Hexagonal TiV2 from first principles

The starting structure is a calculated one from the Open Quantum Materials Database.

We optimised the atoms and lattice with plane-wave r2SCAN in our DFT code, keeping the symmetry. We then ran the hybrid HSE06 (our DFT code) on the result. For comparison we relaxed it with PBEsol (our DFT code) and the machine-learned potential PET-OMAD-S.

Computing times, on virtual CPUs of a shared AMD EPYC server
Method | k-points | One run
r2SCAN (our DFT code) | 7×7×4 | 42 s on 1 CPU
r2SCAN (VASP) | 7×7×4 | not given
PBEsol (our DFT code) | 7×7×4 | 21 s on 1 CPU
r2SCAN+D3(BJ) (our DFT code) | 7×7×4 | 42 s on 1 CPU
HSE06 (our DFT code) | 7×7×4 | 58 s on 8 CPUs
PET-OMAD-S | n/a | under 1 s on 1 CPU
One run is the wall time to compute the 12-atom cell from scratch, at fixed geometry with those k-points, plus any analysis of its bands, orbitals and charges, which differs between methods.

HSE06 tends to make a metal's bands too wide and its moments too large, so a GGA is often nearer to measurement. The density of states is a broadened average over interpolated bands, and can be 20% or more from the value at the Fermi level itself.

Property | r2SCAN | HSE06 | PBEsol | PET-OMAD-S
Formation energy (eV/atom) | 0.082 | n/a | 0.060 | 0.036
Volume per atom (Å³) | 14.71 | n/a | 14.32 | 14.29
Bulk modulus (GPa) | n/a | n/a | 161 | 144
Density of states within 0.4 eV of E_F (states/eV per atom) | 1.89 | 1.50 | 1.79 | n/a
Shear modulus (GPa) | n/a | n/a | 9 | 26
Debye temperature from elasticity (K) | n/a | n/a | 170 | 293
Highest phonon at Γ (cm⁻¹) | n/a | n/a | 327 | 341

It has no band gap in r2SCAN, and the states at the Fermi level are mainly V d and Ti d. It has none in HSE06 either. The force field MEAM disagrees on the shear modulus, giving 61 GPa.

At 0 K, PBEsol finds no imaginary vibration at the zone centre. In r2SCAN it is unstable against its elements.

data_TiV2
_symmetry_space_group_name_H-M 'P63/mmc'
_symmetry_Int_Tables_number 194
_cell_length_a 5.058
_cell_length_b 5.058
_cell_length_c 7.968
_cell_angle_alpha 90
_cell_angle_beta 90
_cell_angle_gamma 120
loop_
_atom_site_label
_atom_site_fract_x
_atom_site_fract_y
_atom_site_fract_z
Ti1 0.3333 0.6667 0.0636
V1 0 0 0
V2 0.344 0.172 0.25